Computed properties of Sc2Se3 (P21/m)

Sc2Se3 was derived from Sb2Se3 (P21/m) by replacing Sb by Sc.

VASP relaxed the cell in PBEsol, with PBE PAW potentials (Sc_sv, Se), a 450 eV cutoff, Gaussian smearing of 0.1 eV. That geometry also served for the hybrid HSE06 (VASP).

Computing times, on virtual CPUs of a shared Intel Xeon server
Method | k-points | One run
PBEsol (VASP) | 5×8×3 | 4.1 min on 1 CPU
HLE17 (VASP) | 5×8×3 | 13 min on 1 CPU
LAK (VASP) | 5×8×3 | 4 min on 6 CPUs
LC-ωPBE (VASP) | 3×4×2 | 5.9 min on 16 CPUs
HSE06 (VASP) | 3×4×2 | 5.4 min on 16 CPUs
One run is the wall time to compute the 10-atom cell from scratch, at fixed geometry with those k-points, plus any analysis of its bands, orbitals and charges, which differs between methods.

The thermal expansion is from quasi-harmonic theory to first order, for the perfect crystal. Against 85 measured crystals, PBEsol's mean coefficient was typically 8% off in insulators and 12% in metals, mostly too low, and one time in ten a quarter off or more. The phonons were computed in supercells, with k-meshes of their own. The learned potential's expansion is only a rough guide: typically 10% off PBEsol's, and at times a third or more.

The crystal is monoclinic (P21/m). Its primitive cell in JSON:
{"lattice_angstrom": [[6.6298, 0.0, -0.1233], [0.0, 3.8094, 0.0], [-1.8458, 0.0, 9.4311]], "species": ["Se", "Se", "Se", "Se", "Se", "Se", "Sc", "Sc", "Sc", "Sc"], "fractional": [[0.5195, 0.75, 0.3294], [0.4805, 0.25, 0.6706], [0.7552, 0.75, 0.0056], [0.2448, 0.25, 0.9944], [0.9567, 0.75, 0.6581], [0.0433, 0.25, 0.3419], [0.1369, 0.75, 0.1453], [0.8631, 0.25, 0.8547], [0.268, 0.75, 0.5164], [0.732, 0.25, 0.4836]]}

Property | Method and value
Band gap (eV) | PBEsol gives 0.76, HSE06 gives 1.67
Formation energy (eV/atom) | PBEsol gives −1.684
Volume per atom (Å³) | PBEsol gives 23.73
Mean linear thermal expansion coefficient at 300 K (10⁻⁶/K) | PBEsol gives 12.4

In PBEsol the gap is indirect; the valence edge is mainly Se p; the conduction edge is mainly Sc d. LC-ωPBE typically makes a semiconductor's gap 4.5 eV too wide. The hybrid LC-ωPBE in the program VASP disagrees on the band gap, giving 6.17 eV. LAK in the program VASP disagrees on the volume per atom, giving 25.61 Å³.

At 0 K, PBEsol finds no imaginary vibration at the zone centre.